Computed properties of Zr3CuP (Cmcm)

Zr3CuP was built from Zr3CuN (Cmcm) by replacing N by P.

The geometry is from PBEsol (420 eV cutoff) under symmetry constraints. Values from the hybrid HSE06, the machine-learned potential PET-MAD-S 1.6 and r2SCAN follow a separate relaxation.

Computing times, on virtual CPUs of a shared AMD EPYC server
Method | k-points | One run
PBEsol | 11×11×4 | 81 s on 1 CPU
r2SCAN | 11×11×4 | 80 s on 1 CPU
HSE06 | 10×10×4 | 44 s on 12 CPUs
PET-MAD-S 1.6 | n/a | under 1 s on 1 CPU
One run is the wall time to compute the 10-atom cell from scratch, at fixed geometry with those k-points, plus any analysis of its bands, orbitals and charges, which differs between methods.

The formation energy's elemental references include orthorhombic P. HSE06 tends to make a metal's bands too wide and its moments too large, so a GGA is often nearer to measurement. The density of states is a broadened average over interpolated bands, and can be 20% or more from the value at the Fermi level itself.

data_Zr3CuP
_symmetry_space_group_name_H-M 'Cmcm'
_symmetry_Int_Tables_number 63
_cell_length_a 3.681
_cell_length_b 10.847
_cell_length_c 9.504
_cell_angle_alpha 90
_cell_angle_beta 90
_cell_angle_gamma 90
loop_
_atom_site_label
_atom_site_fract_x
_atom_site_fract_y
_atom_site_fract_z
P1 0 0 0
Cu1 0 0.2441 0.25
Zr1 0 0.0731 0.75
Zr2 0 0.6471 0.0687

Property | Method and value
Formation energy (eV/atom) | PBEsol gives −0.638, HSE06 gives −0.675, PET-MAD-S 1.6 gives −0.663, r2SCAN gives −0.674
Volume per atom (Å³) | PBEsol gives 18.97, HSE06 gives 19.58, PET-MAD-S 1.6 gives 19.69, r2SCAN gives 19.67
Bulk modulus (GPa) | PBEsol gives 115, PET-MAD-S 1.6 gives 121, r2SCAN gives 120
Density of states at E_F (states/eV per atom) | PBEsol gives 0.91, HSE06 gives 0.61, r2SCAN gives 0.85
Shear modulus (GPa) | PBEsol gives 35, PET-MAD-S 1.6 gives 45, r2SCAN gives 45
Debye temperature from elasticity (K) | PBEsol gives 293, PET-MAD-S 1.6 gives 334, r2SCAN gives 335

It has no band gap in PBEsol, and the states at the Fermi level are mainly Zr d. It has none in HSE06 either.

At 0 K, PBEsol finds no imaginary vibration at the zone centre.